Relaxed structures: RuIr2

In RuIr2, every Ru atom was replaced by Ni or Pt. Each began in the structure of RuIr2, and the atoms and the lattice relaxed within its symmetry.

RuIr2 (P-3m1), relaxed in PBEsol (VASP):
{"group": "P-3m1", "cell": {"a": 2.694, "c": 6.604}, "sites": [["Ir", "2d", "1/3", "2/3", 0.3282], ["Ru", "1a", 0, 0, 0]]}

RuIr2 (P-3m1), relaxed in LDA (GPAW):
{"group": "P-3m1", "cell": {"a": 2.673, "c": 6.556}, "sites": [["Ir", "2d", "1/3", "2/3", 0.3283], ["Ru", "1a", 0, 0, 0]]}

RuIr2 (P-3m1), relaxed in SCAN+rVV10 (VASP):
{"group": "P-3m1", "cell": {"a": 2.668, "c": 6.553}, "sites": [["Ir", "2d", "1/3", "2/3", 0.3293], ["Ru", "1a", 0, 0, 0]]}

RuIr2 (P-3m1), relaxed in optB88-vdW (SIESTA):
{"group": "P-3m1", "cell": {"a": 2.729, "c": 6.688}, "sites": [["Ir", "2d", "1/3", "2/3", 0.3277], ["Ru", "1a", 0, 0, 0]]}

NiIr2 (P-3m1), relaxed in PBEsol (VASP):
{"group": "P-3m1", "cell": {"a": 2.671, "c": 6.326}, "sites": [["Ir", "2d", "1/3", "2/3", 0.3245], ["Ni", "1a", 0, 0, 0]]}

NiIr2 (P-3m1), relaxed in LDA (GPAW):
{"group": "P-3m1", "cell": {"a": 2.649, "c": 6.269}, "sites": [["Ir", "2d", "1/3", "2/3", 0.3244], ["Ni", "1a", 0, 0, 0]]}

NiIr2 (P-3m1), relaxed in SCAN+rVV10 (VASP):
{"group": "P-3m1", "cell": {"a": 2.639, "c": 6.265}, "sites": [["Ir", "2d", "1/3", "2/3", 0.3244], ["Ni", "1a", 0, 0, 0]]}

NiIr2 (P-3m1), relaxed in optB88-vdW (SIESTA):
{"group": "P-3m1", "cell": {"a": 2.708, "c": 6.403}, "sites": [["Ir", "2d", "1/3", "2/3", 0.3239], ["Ni", "1a", 0, 0, 0]]}

PtIr2 (P-3m1), relaxed in LDA (GPAW):
{"group": "P-3m1", "cell": {"a": 2.711, "c": 6.637}, "sites": [["Ir", "2d", "1/3", "2/3", 0.3397], ["Pt", "1a", 0, 0, 0]]}

PtIr2 (P-3m1), relaxed in SCAN+rVV10 (VASP):
{"group": "P-3m1", "cell": {"a": 2.701, "c": 6.622}, "sites": [["Ir", "2d", "1/3", "2/3", 0.3406], ["Pt", "1a", 0, 0, 0]]}

PtIr2 (P-3m1), relaxed in optB88-vdW (SIESTA):
{"group": "P-3m1", "cell": {"a": 2.77, "c": 6.782}, "sites": [["Ir", "2d", "1/3", "2/3", 0.3402], ["Pt", "1a", 0, 0, 0]]}

NiIr2 (P-3m1), held on the lattice of RuIr2, spin-polarized, relaxed in PBEsol (VASP):
{"group": "P-3m1", "cell": {"a": 2.694, "c": 6.604}, "sites": [["Ir", "2d", "1/3", "2/3", 0.3276], ["Ni", "1a", 0, 0, 0]]}

NiIr2 (P-3m1), held on the lattice of RuIr2, spin-polarized, relaxed in LDA (GPAW):
{"group": "P-3m1", "cell": {"a": 2.673, "c": 6.555}, "sites": [["Ir", "2d", "1/3", "2/3", 0.3271], ["Ni", "1a", 0, 0, 0]]}

NiIr2 (P-3m1), held on the lattice of RuIr2, spin-polarized, relaxed in SCAN+rVV10 (VASP):
{"group": "P-3m1", "cell": {"a": 2.668, "c": 6.553}, "sites": [["Ir", "2d", "1/3", "2/3", 0.3271], ["Ni", "1a", 0, 0, 0]]}

NiIr2 (P-3m1), held on the lattice of RuIr2, spin-polarized, relaxed in optB88-vdW (SIESTA):
{"group": "P-3m1", "cell": {"a": 2.729, "c": 6.688}, "sites": [["Ir", "2d", "1/3", "2/3", 0.3262], ["Ni", "1a", 0, 0, 0]]}
